Relaxed structures: GeSiCSn

In GeSiCSn, every Si atom was replaced by Hf or Pb. Each began in the structure of GeSiCSn, and the atoms and the lattice relaxed within its symmetry.

GeHfCSn (R3m), unstable to distortion according to a learned potential, relaxed in PBEsol (Quantum ESPRESSO):
{"group": "R3m", "cell": {"a": 3.404, "c": 23.151}, "sites": [["C", "3a", 0, 0, 0.1217], ["Ge", "3a", 0, 0, 0.6063], ["Hf", "3a", 0, 0, 0.0313], ["Sn", "3a", 0, 0, 0.4907]]}

GePbCSn (R3m), unstable to distortion according to a learned potential, relaxed in PBEsol (Quantum ESPRESSO):
{"group": "R3m", "cell": {"a": 3.461, "c": 25.57}, "sites": [["C", "3a", 0, 0, 0.1274], ["Ge", "3a", 0, 0, 0.5982], ["Pb", "3a", 0, 0, 0.0345], ["Sn", "3a", 0, 0, 0.4899]]}
